Relaxed structures: ZrO2

Shear strain was applied to ZrO2 between [100] and [001]. The strain is the decrease of the right angle between them, in hundredths of a radian. Only the atoms relaxed in the strained cells.

ZrO2 (Pbcn), relaxed in PBEsol (VASP):
{"group": "Pbcn", "cell": {"a": 4.859, "b": 5.827, "c": 16.071}, "sites": [["O", "8d", 0.205, 0.3714, 0.5299], ["O", "8d", 0.2141, 0.0735, 0.3617], ["O", "8d", 0.2205, 0.3063, 0.1956], ["Zr", "4c", 0, 0.0181, 0.25], ["Zr", "8d", 0.0022, 0.3482, 0.0843]]}

ZrO2 (Pbcn), +2.25% shear strain between [100] and [001], relaxed in PBEsol (VASP):
{"group": "P2/c", "cell": {"a": 4.859, "b": 5.827, "c": 16.072, "beta": 91.29}, "sites": [["O", "4g", 0.2046, 0.3699, 0.4703], ["O", "4g", 0.2155, 0.0732, 0.6391], ["O", "4g", 0.2203, 0.3082, 0.8056], ["O", "4g", 0.2793, 0.1952, 0.3033], ["O", "4g", 0.2869, 0.4256, 0.1376], ["O", "4g", 0.2946, 0.127, 0.9699], ["Zr", "2e", 0, 0.021, 0.75], ["Zr", "2f", 0.5, 0.4844, 0.25], ["Zr", "4g", 0.0015, 0.3479, 0.9162], ["Zr", "4g", 0.4971, 0.1514, 0.4153]]}

ZrO2 (Pbcn), +4.5% shear strain between [100] and [001], relaxed in PBEsol (VASP):
{"group": "P2/c", "cell": {"a": 4.86, "b": 5.827, "c": 16.075, "beta": 92.58}, "sites": [["O", "4g", 0.2049, 0.3687, 0.4707], ["O", "4g", 0.2173, 0.0735, 0.64], ["O", "4g", 0.2205, 0.31, 0.8067], ["O", "4g", 0.2788, 0.1969, 0.3022], ["O", "4g", 0.2875, 0.4241, 0.137], ["O", "4g", 0.2934, 0.1249, 0.9697], ["Zr", "2e", 0, 0.0239, 0.75], ["Zr", "2f", 0.5, 0.4869, 0.25], ["Zr", "4g", 0.0008, 0.3478, 0.9166], ["Zr", "4g", 0.4963, 0.1509, 0.4148]]}

ZrO2 (Pbcn), +6.75% shear strain between [100] and [001], relaxed in PBEsol (VASP):
{"group": "P2/c", "cell": {"a": 4.862, "b": 5.827, "c": 16.08, "beta": 93.87}, "sites": [["O", "4g", 0.2057, 0.3678, 0.4712], ["O", "4g", 0.2198, 0.0746, 0.6411], ["O", "4g", 0.2208, 0.3117, 0.8079], ["O", "4g", 0.278, 0.1985, 0.3011], ["O", "4g", 0.2877, 0.4221, 0.1366], ["O", "4g", 0.2915, 0.1224, 0.9697], ["Zr", "2e", 0, 0.0271, 0.75], ["Zr", "2f", 0.5, 0.4893, 0.25], ["Zr", "4g", 0.0002, 0.3478, 0.917], ["Zr", "4g", 0.4955, 0.1502, 0.4143]]}
